Relaxed structures: In2Ga4P5Sb

In In2Ga4P5Sb, one Ga atom in 12 (site 4 of 4) was replaced by Sn or Pb. All runs used one cell of 36 atoms, in which the atoms and the lattice relaxed.

In2Ga4P5Sb (Cm), relaxed in r2SCAN:
{"group": "Cm", "cell": {"a": 13.354, "b": 4.032, "c": 11.466, "beta": 115.17}, "sites": [["Ga", "2a", 0.0046, 0, 0.5041], ["Ga", "2a", 0.1668, 0.5, 0.8287], ["Ga", "2a", 0.1734, 0.5, 0.3499], ["Ga", "2a", 0.4994, 0.5, 0.98], ["In", "2a", 0.319, 0, 0.1701], ["In", "2a", 0.3354, 0, 0.6654], ["P", "2a", 0.01, 0.5, 0.6232], ["P", "2a", 0.1589, 0, 0.9409], ["P", "2a", 0.1607, 0, 0.4555], ["P", "2a", 0.331, 0.5, 0.7959], ["P", "2a", 0.3339, 0.5, 0.3135], ["Sb", "2a", 0.0068, 0.5, 0.123]]}

In2Ga4P5Sb (Cm), relaxed in r2SCAN+rVV10:
{"group": "Cm", "cell": {"a": 13.31, "b": 4.018, "c": 11.428, "beta": 115.17}, "sites": [["Ga", "2a", 0.0046, 0, 0.5041], ["Ga", "2a", 0.1669, 0.5, 0.8288], ["Ga", "2a", 0.1734, 0.5, 0.35], ["Ga", "2a", 0.4994, 0.5, 0.9799], ["In", "2a", 0.3189, 0, 0.17], ["In", "2a", 0.3355, 0, 0.6652], ["P", "2a", 0.0101, 0.5, 0.6232], ["P", "2a", 0.1589, 0, 0.9408], ["P", "2a", 0.1606, 0, 0.4555], ["P", "2a", 0.331, 0.5, 0.7959], ["P", "2a", 0.3339, 0.5, 0.3136], ["Sb", "2a", 0.0068, 0.5, 0.1232]]}

Sn substituting for Ga (site 4 of 4) in In2Ga4P5Sb (Cm), 1 in 12, relaxed in r2SCAN:
36
Lattice="-6.6853 -6.1257 -0.0007 6.6853 -6.1257 0.0007 -4.8607 0 10.4326" pbc="T T T"
Sb -0.523 -10.225 1.292
Sb -0.483 -6.126 1.274
Sb -0.523 -2.026 1.292
In 3.428 -8.181 1.827
In -3.229 -6.126 1.778
In 3.428 -4.07 1.827
P -3.745 -8.154 3.272
P 2.931 -6.126 3.275
P -3.745 -4.097 3.272
Ga -6.073 -8.162 3.654
Ga 0.611 -6.126 3.656
Ga -6.073 -4.09 3.654
P -0.055 -8.17 4.739
P -6.758 -6.126 4.74
P -0.055 -4.082 4.739
Ga -2.378 -8.195 5.231
Ga -9.081 -6.126 5.25
Ga -2.378 -4.057 5.231
P -2.94 -6.126 6.374
P -2.876 -10.212 6.488
P -2.876 -2.039 6.488
In -5.415 -10.177 6.913
In -5.47 -6.126 6.931
In -5.415 -2.074 6.913
P -6.122 -8.168 8.294
P 0.685 -6.126 8.266
P -6.122 -4.084 8.294
Ga -8.483 -8.113 8.634
Ga -8.483 -4.139 8.634
Sn -1.835 -6.126 8.693
P -9.11 -6.126 9.819
P -2.479 -8.337 9.892
P -2.479 -3.914 9.892
Ga -4.812 -8.193 10.241
Ga -11.425 -6.126 10.248
Ga -4.812 -4.058 10.241

Sn substituting for Ga (site 4 of 4) in In2Ga4P5Sb (Cm), 1 in 12, relaxed in PBEsol:
36
Lattice="-6.6583 -6.1006 -0.0007 6.6583 -6.1006 0.0007 -4.8411 0 10.3952" pbc="T T T"
Sb -0.519 -10.181 1.291
Sb -0.483 -6.101 1.277
Sb -0.519 -2.02 1.291
In 3.413 -8.145 1.819
In -3.22 -6.101 1.77
In 3.413 -4.056 1.819
P -3.727 -8.12 3.257
P 2.923 -6.101 3.261
P -3.727 -4.081 3.257
Ga -6.047 -8.129 3.646
Ga 0.61 -6.101 3.649
Ga -6.047 -4.073 3.646
P -0.053 -8.137 4.724
P -6.73 -6.101 4.724
P -0.053 -4.065 4.724
Ga -2.369 -8.164 5.214
Ga -9.045 -6.101 5.233
Ga -2.369 -4.037 5.214
P -2.931 -6.101 6.349
P -2.868 -10.172 6.463
P -2.868 -2.03 6.463
In -5.395 -10.135 6.887
In -5.448 -6.101 6.905
In -5.395 -2.067 6.887
P 0.684 -6.101 8.234
P -6.099 -8.134 8.26
P -6.099 -4.067 8.26
Ga -8.449 -8.081 8.6
Ga -8.449 -4.12 8.6
Sn -1.826 -6.101 8.659
P -9.071 -6.101 9.786
P -2.466 -8.295 9.857
P -2.466 -3.906 9.857
Ga -4.795 -8.155 10.202
Ga -11.38 -6.101 10.213
Ga -4.795 -4.047 10.202

Sn substituting for Ga (site 4 of 4) in In2Ga4P5Sb (Cm), 1 in 12, relaxed in r2SCAN+rVV10:
36
Lattice="-6.6563 -6.1036 -0.0012 6.6563 -6.1036 0.0012 -4.8389 0 10.3935" pbc="T T T"
Sb -0.52 -10.187 1.289
Sb -0.48 -6.104 1.271
Sb -0.52 -2.02 1.289
In 3.411 -8.15 1.82
In -3.217 -6.104 1.77
In 3.411 -4.057 1.82
P -3.727 -8.125 3.26
P 2.92 -6.104 3.264
P -3.727 -4.083 3.26
Ga -6.047 -8.132 3.642
Ga 0.607 -6.104 3.645
Ga -6.047 -4.075 3.642
P -0.054 -8.141 4.72
P -6.728 -6.104 4.72
P -0.054 -4.066 4.72
Ga -2.367 -8.167 5.213
Ga -9.041 -6.104 5.231
Ga -2.367 -4.04 5.213
P -2.923 -6.104 6.352
P -2.862 -10.176 6.463
P -2.862 -2.031 6.463
In -5.392 -10.14 6.886
In -5.443 -6.104 6.904
In -5.392 -2.067 6.886
P 0.678 -6.104 8.236
P -6.095 -8.138 8.262
P -6.095 -4.069 8.262
Ga -8.445 -8.082 8.599
Ga -8.445 -4.125 8.599
Sn -1.828 -6.104 8.664
P -9.07 -6.104 9.78
P -2.465 -8.305 9.852
P -2.465 -3.902 9.852
Ga -4.792 -8.162 10.203
Ga -11.377 -6.104 10.21
Ga -4.792 -4.045 10.203

Pb substituting for Ga (site 4 of 4) in In2Ga4P5Sb (Cm), 1 in 12, relaxed in r2SCAN:
36
Lattice="-6.7263 -6.1281 0.0096 6.7263 -6.1281 -0.0096 -4.9067 0 10.4436" pbc="T T T"
Sb -0.567 -10.256 1.293
Sb -0.476 -6.128 1.266
Sb -0.567 -2.001 1.293
In 3.425 -8.192 1.831
In -3.22 -6.128 1.797
In 3.425 -4.064 1.831
P -3.781 -8.154 3.28
P 2.927 -6.128 3.271
P -3.781 -4.102 3.28
Ga -6.119 -8.162 3.649
Ga -6.119 -4.094 3.649
Ga 0.611 -6.128 3.651
P -0.065 -8.172 4.737
P -6.819 -6.128 4.75
P -0.065 -4.085 4.737
Ga -2.399 -8.181 5.23
Ga -2.399 -4.075 5.23
Ga -9.146 -6.128 5.258
P -3.006 -6.128 6.337
P -2.89 -10.203 6.484
P -2.89 -2.053 6.484
In -5.428 -10.174 6.908
In -5.513 -6.128 6.937
In -5.428 -2.082 6.908
P 0.811 -6.128 8.232
P -6.178 -8.177 8.299
P -6.178 -4.079 8.299
Ga -8.546 -8.107 8.651
Pb -1.822 -6.128 8.75
Ga -8.546 -4.149 8.651
P -9.144 -6.128 9.853
P -2.569 -8.449 9.96
P -2.569 -3.808 9.96
Ga -4.887 -8.227 10.26
Ga -11.461 -6.128 10.257
Ga -4.887 -4.03 10.26

Pb substituting for Ga (site 4 of 4) in In2Ga4P5Sb (Cm), 1 in 12, relaxed in PBEsol:
36
Lattice="-6.7006 -6.1009 0.0071 6.7006 -6.1009 -0.0071 -4.8841 0 10.4054" pbc="T T T"
Sb -0.56 -10.208 1.291
Sb -0.474 -6.101 1.267
Sb -0.56 -1.994 1.291
In 3.414 -8.152 1.827
In -3.209 -6.101 1.79
In 3.414 -4.05 1.827
P -3.761 -8.118 3.265
P 2.92 -6.101 3.262
P -3.761 -4.084 3.265
Ga -6.092 -8.127 3.639
Ga 0.611 -6.101 3.644
Ga -6.092 -4.075 3.639
P -0.062 -8.136 4.723
P -6.793 -6.101 4.73
P -0.062 -4.066 4.723
Ga -2.388 -8.149 5.211
Ga -9.112 -6.101 5.241
Ga -2.388 -4.053 5.211
P -3.001 -6.101 6.305
P -2.88 -10.159 6.463
P -2.88 -2.043 6.463
In -5.406 -10.13 6.881
In -5.494 -6.101 6.906
In -5.406 -2.072 6.881
P 0.802 -6.101 8.205
P -6.152 -8.14 8.262
P -6.152 -4.062 8.262
Ga -8.509 -8.075 8.618
Ga -8.509 -4.127 8.618
Pb -1.819 -6.101 8.703
P -9.101 -6.101 9.819
P -2.551 -8.396 9.926
P -2.551 -3.806 9.926
Ga -4.865 -8.185 10.219
Ga -11.412 -6.101 10.218
Ga -4.865 -4.017 10.219

Pb substituting for Ga (site 4 of 4) in In2Ga4P5Sb (Cm), 1 in 12, relaxed in r2SCAN+rVV10:
36
Lattice="-6.7 -6.1101 0.0115 6.7 -6.1101 -0.0115 -4.8905 0 10.3987" pbc="T T T"
Sb -0.57 -10.23 1.287
Sb -0.471 -6.11 1.256
Sb -0.57 -1.991 1.287
In 3.406 -8.171 1.822
In -3.206 -6.11 1.79
In 3.406 -4.049 1.822
P -3.766 -8.127 3.271
P 2.914 -6.11 3.253
P -3.766 -4.093 3.271
Ga -6.097 -8.136 3.634
Ga 0.605 -6.11 3.635
Ga -6.097 -4.084 3.634
P -0.067 -8.148 4.71
P -6.792 -6.11 4.731
P -0.067 -4.072 4.71
Ga -2.389 -8.154 5.215
Ga -9.111 -6.11 5.236
Ga -2.389 -4.066 5.215
P -2.982 -6.11 6.33
P -2.879 -10.174 6.452
P -2.879 -2.046 6.452
In -5.409 -10.143 6.874
In -5.484 -6.11 6.909
In -5.409 -2.078 6.874
P 0.801 -6.11 8.188
P -6.158 -8.153 8.26
P -6.158 -4.067 8.26
Ga -8.514 -8.078 8.611
Ga -8.514 -4.142 8.611
Pb -1.814 -6.11 8.742
P -9.11 -6.11 9.812
P -2.565 -8.438 9.914
P -2.565 -3.782 9.914
Ga -4.874 -8.207 10.215
Ga -11.42 -6.11 10.209
Ga -4.874 -4.014 10.215
